Relaxed structures: Ca3RhFeO6

One point defect at a time was put into Ca3RhFeO6: O vacancy; Fe-on-Rh antisite. The perfect cell has 44 atoms. Its lattice was held, and the atoms relaxed.

Ca3RhFeO6 (R-3c), spin-polarized, relaxed in HSE06:
{"group": "R-3c", "cell": {"a": 9.153, "c": 10.742}, "sites": [["Ca", "18e", 0, 0.3678, 0.75], ["Fe", "6a", 0, 0, 0.25], ["O", "36f", 0.0195, 0.1769, 0.8791], ["Rh", "6b", 0, 0, 0]]}

Ca3RhFeO6 (R-3c), spin-polarized, relaxed in PBEsol:
{"group": "R-3c", "cell": {"a": 9.099, "c": 10.68}, "sites": [["Ca", "18e", 0, 0.3684, 0.75], ["Fe", "6a", 0, 0, 0.25], ["O", "36f", 0.0211, 0.1798, 0.8808], ["Rh", "6b", 0, 0, 0]]}

Ca3RhFeO6 (R-3c), spin-polarized, relaxed in r2SCAN:
{"group": "R-3c", "cell": {"a": 9.151, "c": 10.746}, "sites": [["Ca", "18e", 0, 0.3689, 0.75], ["Fe", "6a", 0, 0, 0.25], ["O", "36f", 0.0205, 0.1787, 0.8796], ["Rh", "6b", 0, 0, 0]]}

A neutral O vacancy in Ca3RhFeO6 (R-3c), 44-atom cell, spin-polarized, relaxed in HSE06:
43
Lattice="4.5767 2.6424 -7.1615 -4.5767 2.6424 -7.1615 0 5.2847 7.1615" pbc="T T T"
Fe 0.063 5.204 -11.659
O -0.903 4.065 -10.318
O 1.531 5.266 -10.316
Rh -0.074 5.454 -9.109
O -1.563 5.471 -7.703
O 0.854 6.633 -7.735
O 0.67 3.883 -7.537
Rh 4.574 2.649 -7.152
Fe -0.002 5.283 -6.372
Ca -3.372 5.256 -6.252
Ca 1.684 8.205 -6.286
Ca 1.696 2.365 -6.201
O -2.976 2.779 -5.957
O -0.599 9.084 -5.93
O 3.719 3.84 -5.716
O -1.506 5.155 -4.884
O 0.684 6.62 -4.938
O 0.909 3.97 -4.792
Ca -1.205 2.664 -4.519
Ca 2.823 5.574 -4.519
Ca -1.659 7.643 -4.492
Rh 0.036 5.282 -3.584
Ca 1.614 2.871 -2.651
Ca -2.797 5.06 -2.649
Ca 1.199 7.954 -2.638
O 1.616 5.375 -2.321
O -0.826 6.577 -2.274
O -0.627 3.923 -2.249
O 0.554 1.449 -1.261
O -3.662 6.757 -1.328
O 3.015 7.78 -1.265
Ca -1.744 2.385 -0.919
Fe 0.028 5.27 -0.879
Ca -1.637 8.238 -0.876
Ca 3.357 5.296 -0.808
O -0.951 4.014 0.502
O 1.502 5.063 0.525
O -0.586 6.652 0.503
Rh -0.033 5.23 1.816
O 0.499 3.762 3.124
O -1.567 5.465 3.104
O 0.907 6.44 3.121
Fe -0.04 5.273 4.491

A neutral O vacancy in Ca3RhFeO6 (R-3c), 44-atom cell, spin-polarized, relaxed in PBEsol:
43
Lattice="4.5493 2.6265 -7.1203 -4.5493 2.6265 -7.1203 0 5.253 7.1203" pbc="T T T"
Fe 0.056 5.172 -11.602
O -0.911 4.039 -10.241
O 1.524 5.201 -10.243
Rh -0.075 5.422 -9.048
O -1.569 5.468 -7.68
O 0.862 6.601 -7.706
O 0.654 3.833 -7.521
Rh 4.548 2.636 -7.104
Fe 0.001 5.239 -6.341
Ca 1.681 2.336 -6.172
Ca -3.351 5.237 -6.217
Ca 1.681 8.156 -6.246
O -2.948 2.774 -5.919
O -0.597 9.024 -5.891
O 3.682 3.827 -5.697
O 0.668 6.609 -4.881
O 0.921 3.947 -4.761
O -1.515 5.111 -4.832
Ca -1.192 2.645 -4.481
Ca 2.807 5.543 -4.487
Ca -1.649 7.589 -4.462
Rh 0.034 5.25 -3.557
Ca 1.611 2.859 -2.635
Ca -2.783 5.022 -2.637
Ca 1.188 7.911 -2.632
O -0.627 3.863 -2.258
O 1.63 5.354 -2.326
O -0.85 6.551 -2.281
O -3.626 6.704 -1.301
O 0.568 1.455 -1.23
O 2.985 7.733 -1.239
Ca -1.731 2.359 -0.905
Fe 0.031 5.239 -0.895
Ca -1.629 8.191 -0.874
Ca 3.341 5.269 -0.811
O -0.957 3.977 0.516
O 1.512 5.035 0.54
O -0.588 6.63 0.517
Rh -0.031 5.201 1.808
O 0.513 3.724 3.09
O -1.575 5.436 3.069
O 0.916 6.425 3.084
Fe -0.034 5.24 4.456

A neutral O vacancy in Ca3RhFeO6 (R-3c), 44-atom cell, spin-polarized, relaxed in r2SCAN:
43
Lattice="4.5753 2.6415 -7.1643 -4.5753 2.6415 -7.1643 0 5.2831 7.1643" pbc="T T T"
Fe 0.059 5.203 -11.665
O -0.914 4.059 -10.315
O 1.538 5.238 -10.314
Rh -0.079 5.463 -9.116
O -1.57 5.487 -7.712
O 0.866 6.632 -7.741
O 0.66 3.868 -7.557
Rh 4.574 2.65 -7.151
Fe 0 5.275 -6.376
Ca -3.378 5.26 -6.255
Ca 1.691 8.208 -6.287
Ca 1.696 2.352 -6.211
O -2.969 2.784 -5.95
O -0.6 9.078 -5.923
O 3.71 3.847 -5.719
O -1.518 5.142 -4.88
O 0.675 6.637 -4.932
O 0.922 3.97 -4.799
Ca -1.193 2.66 -4.514
Ca 2.822 5.579 -4.513
Ca -1.665 7.63 -4.492
Rh 0.034 5.28 -3.585
Ca 1.621 2.879 -2.653
Ca -2.794 5.048 -2.652
Ca 1.188 7.956 -2.644
O -0.627 3.9 -2.258
O 1.628 5.383 -2.327
O -0.844 6.582 -2.28
O 0.568 1.456 -1.254
O -3.653 6.743 -1.32
O 3.004 7.777 -1.26
Ca -1.746 2.372 -0.916
Fe 0.028 5.269 -0.888
Ca -1.641 8.243 -0.88
Ca 3.366 5.298 -0.812
O -0.957 4.002 0.506
O 1.515 5.066 0.53
O -0.593 6.663 0.507
Rh -0.032 5.23 1.816
O 0.514 3.753 3.12
O -1.577 5.461 3.102
O 0.912 6.454 3.117
Fe -0.037 5.271 4.492

A neutral Fe-on-Rh antisite in Ca3RhFeO6 (R-3c), 44-atom cell, spin-polarized, relaxed in HSE06:
{"group": "R-3", "cell": {"a": 9.153, "c": 21.485}, "sites": [["Ca", "18f", 0.0006, 0.3672, 0.1247], ["Ca", "18f", 0.002, 0.6339, 0.3747], ["Fe", "3a", 0, 0, 0], ["Fe", "6c", 0, 0, 0.1244], ["Fe", "6c", 0, 0, 0.3749], ["O", "18f", 0.0167, 0.1769, 0.0587], ["O", "18f", 0.019, 0.1766, 0.5606], ["O", "18f", 0.0198, 0.8435, 0.8114], ["O", "18f", 0.0213, 0.8444, 0.3101], ["Rh", "3b", 0, 0, 0.5], ["Rh", "6c", 0, 0, 0.2492]]}

A neutral Fe-on-Rh antisite in Ca3RhFeO6 (R-3c), 44-atom cell, spin-polarized, relaxed in PBEsol:
{"group": "R-3", "cell": {"a": 9.099, "c": 21.361}, "sites": [["Ca", "18f", 0, 0.3678, 0.6255], ["Ca", "18f", 0.0003, 0.6333, 0.8755], ["Fe", "3a", 0, 0, 0], ["Fe", "6c", 0, 0, 0.121], ["Fe", "6c", 0, 0, 0.374], ["O", "18f", 0.0191, 0.1745, 0.0545], ["O", "18f", 0.0193, 0.8411, 0.8113], ["O", "18f", 0.0211, 0.8411, 0.3086], ["O", "18f", 0.0256, 0.1815, 0.56], ["Rh", "3b", 0, 0, 0.5], ["Rh", "6c", 0, 0, 0.2486]]}

A neutral Fe-on-Rh antisite in Ca3RhFeO6 (R-3c), 44-atom cell, spin-polarized, relaxed in r2SCAN:
{"group": "R-3", "cell": {"a": 9.151, "c": 21.493}, "sites": [["Ca", "18f", 0.0008, 0.3683, 0.1246], ["Ca", "18f", 0.0012, 0.6322, 0.3747], ["Fe", "3a", 0, 0, 0], ["Fe", "6c", 0, 0, 0.1244], ["Fe", "6c", 0, 0, 0.3749], ["O", "18f", 0.0175, 0.1784, 0.0585], ["O", "18f", 0.0197, 0.1784, 0.5604], ["O", "18f", 0.0208, 0.8425, 0.8112], ["O", "18f", 0.022, 0.8436, 0.3099], ["Rh", "3b", 0, 0, 0.5], ["Rh", "6c", 0, 0, 0.2491]]}
